Relaxed structures: CSi7

Films of CSi7 with (11-20) faces were cut to different thicknesses. Each has the bulk's composition, and bare surfaces. The in-plane lattice was held at the bulk's, and all atoms relaxed.

The (11-20) surface of CSi7 (P3m1), 3.6 Å film, relaxed in PBEsol (GPAW):
16
Lattice="12.2224 0 0 0 6.301 0 0 0 14.816" pbc="T T F"
Si 9.688 3.159 6.211
Si 0.644 5.023 6.19
Si 6.487 5.107 6.157
Si 8.584 4.947 7.134
Si 11.783 3.27 7.197
Si 2.722 5.093 7.193
Si 5.399 3.492 7.35
C 3.582 0.363 7.43
C 3.582 3.513 7.386
Si 5.399 0.342 7.466
Si 11.783 0.12 7.619
Si 2.722 1.943 7.623
Si 8.584 1.797 7.682
Si 9.688 0.008 8.605
Si 0.644 1.873 8.626
Si 6.487 1.957 8.659

The (11-20) surface of CSi7 (P3m1), 5.4 Å film, relaxed in PBEsol (GPAW):
24
Lattice="12.2224 0 0 0 6.301 0 0 0 16.6321" pbc="T T F"
Si 9.618 2.941 6.11
Si 0.576 5.43 6.076
Si 6.348 5.468 6.118
Si 5.489 3.509 6.966
Si 11.729 3.511 6.976
Si 8.456 4.8 6.987
Si 2.641 5.025 7.114
C 3.671 3.421 7.485
C 3.548 0.025 8.316
Si 9.675 0.042 8.316
Si 0.567 1.886 8.316
Si 2.907 1.868 8.316
Si 6.57 1.899 8.316
Si 8.883 2.332 8.316
Si 12.007 5.9 8.316
Si 5.456 6.053 8.316
C 3.671 3.421 9.147
Si 2.641 5.025 9.518
Si 8.456 4.8 9.645
Si 5.489 3.509 9.666
Si 11.729 3.511 9.656
Si 9.618 2.941 10.522
Si 6.348 5.468 10.514
Si 0.576 5.43 10.556

The (11-20) surface of CSi7 (P3m1), 7.3 Å film, relaxed in PBEsol (GPAW):
32
Lattice="12.2224 0 0 0 6.301 0 0 0 18.4481" pbc="T T F"
Si 0.702 5.428 6.012
Si 9.714 3.029 6.146
Si 6.297 5.345 6.056
Si 8.456 4.844 6.766
Si 11.867 3.568 6.879
Si 5.334 3.467 6.956
Si 2.67 5.011 7.206
C 3.558 3.406 7.256
Si 11.919 6.146 8.086
Si 8.761 2.189 8.195
Si 5.458 6.122 8.166
Si 9.557 6.282 8.224
C 3.53 0.014 8.301
Si 6.407 1.964 8.339
Si 0.569 2.03 8.379
Si 2.979 2.065 8.449
Si 2.979 5.215 9.999
C 3.53 3.165 10.148
Si 6.407 5.115 10.109
Si 0.569 5.181 10.069
Si 9.557 3.131 10.224
Si 5.458 2.971 10.282
Si 8.761 5.339 10.254
Si 11.919 2.995 10.362
C 3.558 0.255 11.192
Si 2.67 1.861 11.242
Si 5.334 0.317 11.492
Si 11.867 0.418 11.569
Si 8.456 1.694 11.682
Si 9.714 6.179 12.302
Si 6.297 2.194 12.392
Si 0.702 2.278 12.436

The (11-20) surface of CSi7 (P3m1), 9.1 Å film, relaxed in PBEsol (GPAW):
40
Lattice="12.2224 0 0 0 6.301 0 0 0 20.2641" pbc="T T F"
Si 9.701 3.058 6.078
Si 6.256 5.385 6.084
Si 0.749 5.477 6.077
Si 8.432 4.857 6.747
Si 11.857 3.597 6.829
Si 5.31 3.481 6.932
C 3.553 3.413 7.295
Si 2.653 5.001 7.332
Si 8.758 2.202 8.118
Si 11.93 6.162 8.133
Si 9.564 0.009 8.162
Si 6.414 1.945 8.231
Si 0.596 2.032 8.246
Si 5.43 6.123 8.221
C 3.505 0.018 8.486
Si 2.971 2.083 8.513
C 3.536 2.989 10.132
Si 5.48 3 10.132
Si 9.535 3.127 10.132
Si 11.888 3.072 10.132
Si 0.56 5.226 10.132
Si 6.37 5.157 10.132
Si 2.995 5.26 10.132
Si 8.73 5.305 10.132
C 3.505 0.018 11.778
Si 2.971 2.083 11.751
Si 6.414 1.945 12.033
Si 0.596 2.032 12.018
Si 5.43 6.123 12.044
Si 9.564 0.009 12.102
Si 8.758 2.202 12.147
Si 11.93 6.162 12.131
Si 2.653 5.001 12.932
C 3.553 3.413 12.969
Si 5.31 3.481 13.333
Si 11.857 3.597 13.435
Si 8.432 4.857 13.517
Si 9.701 3.058 14.186
Si 6.256 5.385 14.18
Si 0.749 5.477 14.187
